Relaxed structures: Sn4Si4C5Ge3

In Sn4Si4C5Ge3, a fraction x of the Sn atoms was replaced by Pb. Every composition used one cell of 16 atoms with 4 of these sites, and the atoms and the lattice relaxed.

Sn3PbSi4C5Ge3 (Pm), relaxed in PBEsol:
{"group": "Pm", "cell": {"a": 6.49, "b": 3.443, "c": 12.338, "beta": 90.77}, "sites": [["C", "1a", 0.2118, 0, 0.2833], ["C", "1a", 0.7711, 0, 0.5733], ["C", "1a", 0.8484, 0, 0.071], ["C", "1b", 0.3408, 0.5, 0.0824], ["C", "1b", 0.3723, 0.5, 0.5672], ["Ge", "1a", 0.1495, 0, 0.7966], ["Ge", "1b", 0.6397, 0.5, 0.3374], ["Ge", "1b", 0.6479, 0.5, 0.8113], ["Pb", "1a", 0.1657, 0, 0.4909], ["Si", "1a", 0.8175, 0, 0.7226], ["Si", "1b", 0.3214, 0.5, 0.2367], ["Si", "1b", 0.3405, 0.5, 0.7149], ["Si", "1b", 0.6497, 0.5, 0.5323], ["Sn", "1a", 0.1729, 0, 0.0134], ["Sn", "1a", 0.8858, 0, 0.2452], ["Sn", "1b", 0.665, 0.5, 0.0214]]}

Sn2Pb2Si4C5Ge3 (Pm), relaxed in PBEsol:
{"group": "Pm", "cell": {"a": 6.577, "b": 3.436, "c": 12.423, "beta": 90.99}, "sites": [["C", "1a", 0.2153, 0, 0.2845], ["C", "1a", 0.7626, 0, 0.5755], ["C", "1a", 0.8445, 0, 0.0734], ["C", "1b", 0.3526, 0.5, 0.0871], ["C", "1b", 0.3734, 0.5, 0.5654], ["Ge", "1a", 0.1444, 0, 0.7877], ["Ge", "1b", 0.6423, 0.5, 0.8138], ["Ge", "1b", 0.643, 0.5, 0.3388], ["Pb", "1a", 0.1648, 0, 0.4904], ["Pb", "1a", 0.1758, 0, 0.0078], ["Si", "1a", 0.8094, 0, 0.7228], ["Si", "1b", 0.3252, 0.5, 0.2383], ["Si", "1b", 0.342, 0.5, 0.7117], ["Si", "1b", 0.6476, 0.5, 0.533], ["Sn", "1a", 0.8924, 0, 0.2453], ["Sn", "1b", 0.6648, 0.5, 0.0244]]}

SnPb3Si4C5Ge3 (Pm), relaxed in PBEsol:
{"group": "Pm", "cell": {"a": 6.632, "b": 3.436, "c": 12.508, "beta": 91.03}, "sites": [["C", "1a", 0.2297, 0, 0.2856], ["C", "1a", 0.7595, 0, 0.5773], ["C", "1a", 0.844, 0, 0.0677], ["C", "1b", 0.3538, 0.5, 0.0862], ["C", "1b", 0.3728, 0.5, 0.5663], ["Ge", "1a", 0.143, 0, 0.7878], ["Ge", "1b", 0.6348, 0.5, 0.3429], ["Ge", "1b", 0.6382, 0.5, 0.8129], ["Pb", "1a", 0.1681, 0, 0.4896], ["Pb", "1a", 0.1761, 0, 0.0075], ["Pb", "1a", 0.8921, 0, 0.2472], ["Si", "1a", 0.809, 0, 0.7231], ["Si", "1b", 0.3295, 0.5, 0.2368], ["Si", "1b", 0.3394, 0.5, 0.7112], ["Si", "1b", 0.6455, 0.5, 0.5357], ["Sn", "1b", 0.6643, 0.5, 0.0223]]}

Pb4Si4C5Ge3 (Pm), relaxed in PBEsol:
{"group": "Pm", "cell": {"a": 6.692, "b": 3.465, "c": 12.519, "beta": 90.84}, "sites": [["C", "1a", 0.2274, 0, 0.289], ["C", "1a", 0.7605, 0, 0.5745], ["C", "1a", 0.8531, 0, 0.0721], ["C", "1b", 0.3408, 0.5, 0.0886], ["C", "1b", 0.3752, 0.5, 0.566], ["Ge", "1a", 0.145, 0, 0.7876], ["Ge", "1b", 0.6322, 0.5, 0.3418], ["Ge", "1b", 0.6419, 0.5, 0.8062], ["Pb", "1a", 0.1725, 0, 0.491], ["Pb", "1a", 0.174, 0, 0.0086], ["Pb", "1a", 0.8918, 0, 0.25], ["Pb", "1b", 0.662, 0.5, 0.02], ["Si", "1a", 0.8136, 0, 0.7203], ["Si", "1b", 0.3245, 0.5, 0.2392], ["Si", "1b", 0.3396, 0.5, 0.711], ["Si", "1b", 0.6459, 0.5, 0.5342]]}
